Relaxed structures: HfZr4N5

In HfZr4N5, one N atom in 20 (next to 2 Hf and 4 Zr) was replaced by C, O or Cl. All runs used one cell of 40 atoms, in which the atoms and the lattice relaxed.

HfZr4N5 (I4/m), relaxed in PBE (VASP):
{"group": "I4/m", "cell": {"a": 7.252, "c": 4.58}, "sites": [["Hf", "2b", 0, 0, 0.5], ["N", "2a", 0, 0, 0], ["N", "8h", 0.0987, 0.2947, 0.5], ["Zr", "8h", 0.0986, 0.3003, 0]]}

C substituting for N (next to 2 Hf and 4 Zr) in HfZr4N5 (I4/m), 1 in 20, relaxed in PBE (VASP):
{"group": "I4/m", "cell": {"a": 10.269, "c": 9.173}, "sites": [["C", "2a", 0, 0, 0], ["Hf", "4c", 0, 0.5, 0], ["Hf", "4e", 0, 0, 0.2468], ["N", "2b", 0, 0, 0.5], ["N", "4d", 0, 0.5, 0.25], ["N", "8h", 0.0969, 0.6966, 0.5], ["N", "8h", 0.0986, 0.6958, 0], ["N", "16i", 0.0987, 0.1972, 0.2507], ["Zr", "8h", 0.1006, 0.1983, 0], ["Zr", "8h", 0.101, 0.1983, 0.5], ["Zr", "16i", 0.1002, 0.6997, 0.2507]]}

O substituting for N (next to 2 Hf and 4 Zr) in HfZr4N5 (I4/m), 1 in 20, relaxed in PBE (VASP):
{"group": "I4/m", "cell": {"a": 10.259, "c": 9.166}, "sites": [["Hf", "4c", 0, 0.5, 0], ["Hf", "4e", 0, 0, 0.2619], ["N", "2b", 0, 0, 0.5], ["N", "4d", 0, 0.5, 0.25], ["N", "8h", 0.0965, 0.6982, 0], ["N", "8h", 0.0983, 0.6971, 0.5], ["N", "16i", 0.0971, 0.1962, 0.2485], ["O", "2a", 0, 0, 0], ["Zr", "8h", 0.1009, 0.2019, 0.5], ["Zr", "8h", 0.1038, 0.2052, 0], ["Zr", "16i", 0.1013, 0.7, 0.2482]]}

Cl substituting for N (next to 2 Hf and 4 Zr) in HfZr4N5 (I4/m), 1 in 20, relaxed in PBE (VASP):
{"group": "I4/m", "cell": {"a": 10.339, "c": 9.249}, "sites": [["Cl", "2a", 0, 0, 0], ["Hf", "4c", 0, 0.5, 0], ["Hf", "4e", 0, 0, 0.276], ["N", "2b", 0, 0, 0.5], ["N", "4d", 0, 0.5, 0.25], ["N", "8h", 0.0919, 0.6998, 0.5], ["N", "8h", 0.096, 0.6984, 0], ["N", "16i", 0.0978, 0.1961, 0.2475], ["Zr", "8h", 0.1006, 0.2032, 0.5], ["Zr", "8h", 0.1114, 0.2206, 0], ["Zr", "16i", 0.0995, 0.7013, 0.2458]]}
